Relaxed structures: Cs2SrPb2Se4

In Cs2SrPb2Se4, every Cs atom was replaced by K, Rb or Tl. Each began in the structure of Cs2SrPb2Se4, and the atoms and the lattice relaxed within its symmetry.

K2SrPb2Se4 (C2/m), relaxed in PBEsol:
{"group": "C2/m", "cell": {"a": 18.153, "b": 4.261, "c": 8.426, "beta": 117.51}, "sites": [["K", "4i", 0.1113, 0, 0.5466], ["Pb", "4i", 0.1913, 0.5, 0.0502], ["Se", "4i", 0.0341, 0.5, 0.7716], ["Se", "4i", 0.1881, 0, 0.2658], ["Sr", "2a", 0, 0, 0]]}

K2SrPb2Se4 (C2/m), relaxed in r2SCAN+rVV10:
{"group": "C2/m", "cell": {"a": 18.019, "b": 4.279, "c": 8.515, "beta": 117.92}, "sites": [["K", "4i", 0.1114, 0, 0.6784], ["Pb", "4i", 0.1938, 0.5, 0.3318], ["Se", "4i", 0.035, 0.5, 0.2961], ["Se", "4i", 0.1909, 0, 0.1121], ["Sr", "2a", 0, 0, 0]]}

K2SrPb2Se4 (C2/m), relaxed in HSE06:
{"group": "C2/m", "cell": {"a": 18.723, "b": 4.323, "c": 8.45, "beta": 115.58}, "sites": [["K", "4i", 0.108, 0, 0.5471], ["Pb", "4i", 0.1888, 0.5, 0.0519], ["Se", "4i", 0.0401, 0.5, 0.7786], ["Se", "4i", 0.179, 0, 0.2552], ["Sr", "2a", 0, 0, 0]]}

Rb2SrPb2Se4 (C2/m), relaxed in PBEsol:
{"group": "C2/m", "cell": {"a": 18.372, "b": 4.282, "c": 8.689, "beta": 117.79}, "sites": [["Pb", "4i", 0.1886, 0.5, 0.0405], ["Rb", "4i", 0.1158, 0, 0.5477], ["Se", "4i", 0.0315, 0.5, 0.7769], ["Se", "4i", 0.1874, 0, 0.2521], ["Sr", "2a", 0, 0, 0]]}

Rb2SrPb2Se4 (C2/m), relaxed in r2SCAN+rVV10:
{"group": "C2/m", "cell": {"a": 18.402, "b": 4.297, "c": 8.739, "beta": 118.31}, "sites": [["Pb", "4i", 0.1902, 0.5, 0.0455], ["Rb", "4i", 0.1153, 0, 0.5478], ["Se", "4i", 0.0328, 0.5, 0.7787], ["Se", "4i", 0.1889, 0, 0.256], ["Sr", "2a", 0, 0, 0]]}

Rb2SrPb2Se4 (C2/m), relaxed in HSE06:
{"group": "C2/m", "cell": {"a": 18.758, "b": 4.346, "c": 8.85, "beta": 117.61}, "sites": [["Pb", "4i", 0.1873, 0.5, 0.0411], ["Rb", "4i", 0.1157, 0, 0.5431], ["Se", "4i", 0.0338, 0.5, 0.7829], ["Se", "4i", 0.1846, 0, 0.2443], ["Sr", "2a", 0, 0, 0]]}

Tl2SrPb2Se4 (C2/m), relaxed in PBEsol:
{"group": "C2/m", "cell": {"a": 17.243, "b": 4.19, "c": 8.346, "beta": 113.9}, "sites": [["Pb", "4i", 0.1933, 0.5, 0.3259], ["Se", "4i", 0.0249, 0.5, 0.2903], ["Se", "4i", 0.1924, 0, 0.1017], ["Sr", "2a", 0, 0, 0], ["Tl", "4i", 0.1054, 0, 0.6819]]}

Tl2SrPb2Se4 (C2/m), relaxed in r2SCAN+rVV10:
{"group": "C2/m", "cell": {"a": 17.428, "b": 4.202, "c": 8.404, "beta": 113.4}, "sites": [["Pb", "4i", 0.1899, 0.5, 0.3271], ["Se", "4i", 0.0224, 0.5, 0.2864], ["Se", "4i", 0.1907, 0, 0.1057], ["Sr", "2a", 0, 0, 0], ["Tl", "4i", 0.1073, 0, 0.6825]]}

Tl2SrPb2Se4 (C2/m), held on the lattice of Cs2SrPb2Se4, relaxed in r2SCAN:
{"group": "C2/m", "cell": {"a": 19.091, "b": 4.357, "c": 9.076, "beta": 117.73}, "sites": [["Pb", "4i", 0.1848, 0.5, 0.0451], ["Se", "4i", 0.0285, 0.5, 0.7846], ["Se", "4i", 0.1791, 0, 0.2412], ["Sr", "2a", 0, 0, 0], ["Tl", "4i", 0.0916, 0, 0.4666]]}

Tl2SrPb2Se4 (C2/m), held on the lattice of Cs2SrPb2Se4, relaxed in PBEsol:
{"group": "C2/m", "cell": {"a": 18.702, "b": 4.299, "c": 8.923, "beta": 117.6}, "sites": [["Pb", "4i", 0.1881, 0.5, 0.051], ["Se", "4i", 0.0304, 0.5, 0.7827], ["Se", "4i", 0.1806, 0, 0.2494], ["Sr", "2a", 0, 0, 0], ["Tl", "4i", 0.0889, 0, 0.4676]]}

Tl2SrPb2Se4 (C2/m), held on the lattice of Cs2SrPb2Se4, relaxed in r2SCAN+rVV10:
{"group": "C2/m", "cell": {"a": 18.875, "b": 4.309, "c": 8.967, "beta": 117.92}, "sites": [["Pb", "4i", 0.188, 0.5, 0.0509], ["Se", "4i", 0.0304, 0.5, 0.7821], ["Se", "4i", 0.1816, 0, 0.2504], ["Sr", "2a", 0, 0, 0], ["Tl", "4i", 0.094, 0, 0.4793]]}

Tl2SrPb2Se4 (C2/m), held on the lattice of Cs2SrPb2Se4, relaxed in HSE06:
{"group": "C2/m", "cell": {"a": 19.134, "b": 4.371, "c": 9.12, "beta": 117.6}, "sites": [["Pb", "4i", 0.1825, 0.5, 0.0391], ["Se", "4i", 0.027, 0.5, 0.7855], ["Se", "4i", 0.178, 0, 0.2336], ["Sr", "2a", 0, 0, 0], ["Tl", "4i", 0.0925, 0, 0.46]]}
